Computed properties of ZrAu2In (Pmmm)

ZrAu2In was built from ZrIr2In (Pmmm) by replacing Ir by Au.

Structure relaxed by r2SCAN in a DFT program. Relaxed separately: the hybrid HSE06.

Computing times, on virtual CPUs of a shared AMD EPYC server
Method | k-points | One run
r2SCAN | 13×11×7 | 65 s on 1 CPU
r2SCAN+SOC | 13×11×7 | 61 s on 2 CPUs
HSE06 | 11×9×6 | 42 s on 6 CPUs
One run is the wall time to compute the 4-atom cell from scratch, at fixed geometry with those k-points, plus any analysis of its bands, orbitals and charges, which differs between methods.

The cell's proportions changed by 44% as it relaxed. The plasma energy is the unscreened one, from the bands' slopes on the Fermi surface, which was sampled on a fine grid of its own, and not on the k-mesh. It is not the plasmon's energy, which is shifted by transitions between bands. Among metals that have been measured, Drude fits to optical data mostly come within 10% of such values for simple and noble metals. They are up to about 40% lower for transition metals and their compounds, and lower still for strongly correlated ones. The mean over directions is a root mean square. Spin-orbit coupling can matter with Au: in tests on metals with 5d elements, it lowered the plasma energy by 5% typically and 17% at most. The product ρλ of resistivity and mean free path follows from the Fermi surface alone, which was sampled on a fine grid of its own, and not on the k-mesh. It assumes one mean free path λ for all electrons, and gives neither ρ nor λ by itself. The smaller it is, the less resistivity a thin film's or wire's surfaces add. As a guide to real films it is rough: among metals that have been measured, fits to resistivity against thickness match it for some, and are larger for most, at times tenfold. The mean over directions is a harmonic one. Spin-orbit coupling can matter with Au: in tests on W and Pt, it raised ρλ by 10 to 25%. HSE06 tends to make a metal's bands too wide and its moments too large, so a GGA is often nearer to measurement.

Property | Method and value
Formation energy (eV/atom) | r2SCAN gives −0.435, HSE06 gives −0.405
Volume per atom (Å³) | r2SCAN gives 19.77, HSE06 gives 19.77
Drude plasma energy (mean over directions), in eV | r2SCAN gives 6.02
Resistivity times mean free path, ρλ (mean over directions), in 10⁻¹⁶ Ω m² | r2SCAN gives 10.3

It has no band gap in r2SCAN. It has none in HSE06 either. The hybrid HISS in a DFT program has no result, as it relaxes the crystal to another structure. The machine-learned potential SevenNet-l3i5 has no result, as it relaxes the parent to another structure.

At 0 K, PBEsol in a DFT program finds an imaginary vibration in a supercell of 128 atoms, which may only come from too few k-points.

The crystal is orthorhombic (Pmmm). Its primitive cell in POSCAR format:
ZrAu2In
1.0
3.3662 0 0
0 3.1184 0
0 0 7.5343
Zr In Au
1 1 2
Direct
0.5 0.5 0
0.5 0.5 0.5
0 0 0.2449
0 0 0.7551